Relaxed structures: BaCuAg2In

A uniaxial stress strained BaCuAg2In along [001]. Positive strain is tensile. Indices refer to the conventional cell of the ordered crystal (I4mm). The atoms and the rest of the lattice relaxed, so that the only stress is the imposed one.

BaCuAg2In (I4mm), -3% uniaxial strain along [001], relaxed in r2SCAN (VASP):
{"group": "I4mm", "cell": {"a": 5.005, "c": 9.637}, "sites": [["Ag", "4b", 0, 0.5, 0.2586], ["Ba", "2a", 0, 0, 0.0025], ["Cu", "2a", 0, 0, 0.354], ["In", "2a", 0, 0, 0.6239]]}

BaCuAg2In (I4mm), -3% uniaxial strain along [001], relaxed in PBEsol (GPAW):
{"group": "I4mm", "cell": {"a": 4.938, "c": 9.558}, "sites": [["Ag", "4b", 0, 0.5, 0.2592], ["Ba", "2a", 0, 0, 0.0026], ["Cu", "2a", 0, 0, 0.3533], ["In", "2a", 0, 0, 0.6234]]}

BaCuAg2In (I4mm), -1.5% uniaxial strain along [001], relaxed in r2SCAN (VASP):
{"group": "I4mm", "cell": {"a": 4.979, "c": 9.786}, "sites": [["Ag", "4b", 0, 0.5, 0.2582], ["Ba", "2a", 0, 0, 0.0019], ["Cu", "2a", 0, 0, 0.356], ["In", "2a", 0, 0, 0.6235]]}

BaCuAg2In (I4mm), -1.5% uniaxial strain along [001], relaxed in PBEsol (GPAW):
{"group": "I4mm", "cell": {"a": 4.91, "c": 9.706}, "sites": [["Ag", "4b", 0, 0.5, 0.2587], ["Ba", "2a", 0, 0, 0.0019], ["Cu", "2a", 0, 0, 0.3555], ["In", "2a", 0, 0, 0.6229]]}

BaCuAg2In (I4mm), +1.5% uniaxial strain along [001], relaxed in r2SCAN (VASP):
{"group": "I4mm", "cell": {"a": 4.923, "c": 10.084}, "sites": [["Ag", "4b", 0, 0.5, 0.2575], ["Ba", "2a", 0, 0, 0.0004], ["Cu", "2a", 0, 0, 0.3599], ["In", "2a", 0, 0, 0.6223]]}

BaCuAg2In (I4mm), +1.5% uniaxial strain along [001], relaxed in PBEsol (GPAW):
{"group": "I4mm", "cell": {"a": 4.851, "c": 10.001}, "sites": [["Ag", "4b", 0, 0.5, 0.2579], ["Ba", "2a", 0, 0, 0.0003], ["Cu", "2a", 0, 0, 0.36], ["In", "2a", 0, 0, 0.6216]]}

BaCuAg2In (I4mm), +3% uniaxial strain along [001], relaxed in r2SCAN (VASP):
{"group": "I4mm", "cell": {"a": 4.894, "c": 10.233}, "sites": [["Ag", "4b", 0, 0.5, 0.2573], ["Ba", "2a", 0, 0, 0.9996], ["Cu", "2a", 0, 0, 0.3619], ["In", "2a", 0, 0, 0.6217]]}

BaCuAg2In (I4mm), +3% uniaxial strain along [001], relaxed in PBEsol (GPAW):
{"group": "I4mm", "cell": {"a": 4.821, "c": 10.149}, "sites": [["Ag", "4b", 0, 0.5, 0.2575], ["Ba", "2a", 0, 0, 0.9993], ["Cu", "2a", 0, 0, 0.3623], ["In", "2a", 0, 0, 0.621]]}

BaCuAg2In (I4mm), +3% uniaxial strain along [001], other dimensions held, relaxed in r2SCAN (VASP):
{"group": "I4mm", "cell": {"a": 4.951, "c": 10.233}, "sites": [["Ag", "4b", 0, 0.5, 0.2568], ["Ba", "2a", 0, 0, 0.0001], ["Cu", "2a", 0, 0, 0.3608], ["In", "2a", 0, 0, 0.6232]]}

BaCuAg2In (I4mm), +3% uniaxial strain along [001], other dimensions held, relaxed in PBEsol (GPAW):
{"group": "I4mm", "cell": {"a": 4.881, "c": 10.149}, "sites": [["Ag", "4b", 0, 0.5, 0.2574], ["Ba", "2a", 0, 0, 0], ["Cu", "2a", 0, 0, 0.3608], ["In", "2a", 0, 0, 0.622]]}
